Crystal record: YAlO3 (Pm-3m)

The starting structure is that of LaAlO3 (Pm-3m), with La replaced by Y.

Method
Structure relaxed by PBEsol in the program Quantum ESPRESSO. Also run on that structure: G0W0@PBE (VASP) and r2SCAN (GPAW). Relaxed separately: the machine-learned potential MACE-MPA-0.

Computing times, on virtual CPUs of a shared server
Method | k-points | One run
PBEsol (Quantum ESPRESSO) | 7×7×7 | not given
r2SCAN (GPAW) | 7×7×7 | 73 s on 2 CPUs
HSE06@PBE (GPAW) | 4×4×4 | 46 s on 2 CPUs
G0W0@PBE (VASP) | 3×3×3 | not given
MACE-MPA-0 | n/a | under 1 s on 1 CPU
One run is the wall time to compute the 5-atom cell from scratch, at fixed geometry with those k-points, plus any analysis of its bands, orbitals and charges, which differs between methods.

A machine-learned potential finds that this structure, once disturbed, distorts and gains at least 133 meV per atom. The G0W0@PBE k-mesh misses a band edge, which was reached by a step of 0.43 eV along the PBEsol bands.

Structure
The crystal is cubic (Pm-3m). Its primitive cell in extended XYZ format, in Å:
5
Lattice="3.679 0 0 0 3.679 0 0 0 3.679" pbc="T T T"
O 0 1.839 0
O 0 0 1.839
O 1.839 0 0
Al 0 0 0
Y 1.839 1.839 1.839

Al has 6 O at 1.84 Å.

Properties
Property | Method and value
Band gap (eV) | PBEsol gives 2.82, G0W0@PBE gives 4.58, r2SCAN gives 3.41
Formation energy (eV/atom) | PBEsol gives −3.309, MACE-MPA-0 gives −3.341
Volume per atom (Å³) | PBEsol gives 9.96, MACE-MPA-0 gives 10.22
Bulk modulus (GPa) | PBEsol gives 214, MACE-MPA-0 gives 191
Harmonic-mean electron mass (m_e) | PBEsol gives 0.453, r2SCAN gives 0.471
Harmonic-mean hole mass (m_e) | PBEsol gives 0.73, r2SCAN gives 0.76
Shear modulus (GPa) | PBEsol gives 147, MACE-MPA-0 gives 128
Highest TO phonon at Γ (cm⁻¹) | PBEsol gives 795, MACE-MPA-0 gives 745

In PBEsol the gap is indirect; the valence edge is mainly O p; the conduction edge is mainly Y d.

Stability
At 0 K, PBEsol finds it unstable, with imaginary vibration at the zone centre (down to 88i cm⁻¹). In PBEsol another structure, of space group R-3c, lies 105 meV/atom lower.